Relaxed structures: V4CrCo

One point defect at a time was put into V4CrCo: Co-on-Cr antisite; O interstitial. The perfect cell has 24 atoms. Its lattice was held, and the atoms relaxed.

V4CrCo (P4/mmm), relaxed in PBEsol:
{"group": "P4/mmm", "cell": {"a": 2.89, "c": 8.661}, "sites": [["Co", "1d", 0.5, 0.5, 0.5], ["Cr", "1a", 0, 0, 0], ["V", "2g", 0, 0, 0.3366], ["V", "2h", 0.5, 0.5, 0.1645]]}

V4CrCo (P4/mmm), relaxed in r2SCAN+rVV10:
{"group": "P4/mmm", "cell": {"a": 2.896, "c": 8.725}, "sites": [["Co", "1d", 0.5, 0.5, 0.5], ["Cr", "1a", 0, 0, 0], ["V", "2g", 0, 0, 0.337], ["V", "2h", 0.5, 0.5, 0.1638]]}

A neutral Co-on-Cr antisite in V4CrCo (P4/mmm), 24-atom cell, relaxed in r2SCAN:
{"group": "I4/mmm", "cell": {"a": 5.805, "c": 17.497}, "sites": [["Co", "2a", 0, 0, 0], ["Co", "8f", 0.25, 0.25, 0.25], ["Cr", "2b", 0, 0, 0.5], ["Cr", "4c", 0, 0.5, 0], ["V", "4e", 0, 0, 0.1668], ["V", "4e", 0, 0, 0.3304], ["V", "8g", 0, 0.5, 0.1683], ["V", "16m", 0.2482, 0.2482, 0.4178]]}

A neutral Co-on-Cr antisite in V4CrCo (P4/mmm), 24-atom cell, relaxed in PBEsol:
{"group": "I4/mmm", "cell": {"a": 5.781, "c": 17.323}, "sites": [["Co", "2a", 0, 0, 0], ["Co", "8f", 0.25, 0.25, 0.25], ["Cr", "2b", 0, 0, 0.5], ["Cr", "4c", 0, 0.5, 0], ["V", "4e", 0, 0, 0.1667], ["V", "4e", 0, 0, 0.3305], ["V", "8g", 0, 0.5, 0.1681], ["V", "16m", 0.2482, 0.2482, 0.4175]]}

A neutral Co-on-Cr antisite in V4CrCo (P4/mmm), 24-atom cell, relaxed in r2SCAN+rVV10:
{"group": "I4/mmm", "cell": {"a": 5.791, "c": 17.451}, "sites": [["Co", "2a", 0, 0, 0], ["Co", "8f", 0.25, 0.25, 0.25], ["Cr", "2b", 0, 0, 0.5], ["Cr", "4c", 0, 0.5, 0], ["V", "4e", 0, 0, 0.1669], ["V", "4e", 0, 0, 0.3303], ["V", "8g", 0, 0.5, 0.1683], ["V", "16m", 0.2483, 0.2483, 0.4178]]}

A neutral O interstitial in V4CrCo (P4/mmm), 24-atom cell, relaxed in r2SCAN:
{"group": "Immm", "cell": {"a": 5.805, "b": 5.805, "c": 17.497}, "sites": [["Co", "4g", 0, 0.2717, 0], ["Co", "4h", 0, 0.1938, 0.5], ["Cr", "8m", 0.25, 0.5, 0.2515], ["O", "2b", 0, 0.5, 0.5], ["V", "8l", 0, 0.2488, 0.3309], ["V", "8l", 0, 0.2493, 0.1694], ["V", "8m", 0.2462, 0.5, 0.0849], ["V", "8m", 0.2498, 0, 0.0787]]}

A neutral O interstitial in V4CrCo (P4/mmm), 24-atom cell, relaxed in PBEsol:
{"group": "Immm", "cell": {"a": 5.781, "b": 5.781, "c": 17.323}, "sites": [["Co", "4g", 0, 0.3066, 0], ["Co", "4h", 0, 0.228, 0.5], ["Cr", "8m", 0.2499, 0, 0.2483], ["O", "2a", 0, 0, 0], ["V", "8l", 0, 0.2509, 0.3308], ["V", "8l", 0, 0.2512, 0.1687], ["V", "8m", 0.2458, 0, 0.4144], ["V", "8m", 0.2497, 0.5, 0.4214]]}

A neutral O interstitial in V4CrCo (P4/mmm), 24-atom cell, relaxed in r2SCAN+rVV10:
{"group": "Immm", "cell": {"a": 5.791, "b": 5.791, "c": 17.451}, "sites": [["Co", "4g", 0, 0.2714, 0], ["Co", "4h", 0, 0.1939, 0.5], ["Cr", "8m", 0.2499, 0.5, 0.2514], ["O", "2b", 0, 0.5, 0.5], ["V", "8l", 0, 0.2488, 0.3311], ["V", "8l", 0, 0.2493, 0.1694], ["V", "8m", 0.246, 0.5, 0.0849], ["V", "8m", 0.2497, 0, 0.0787]]}
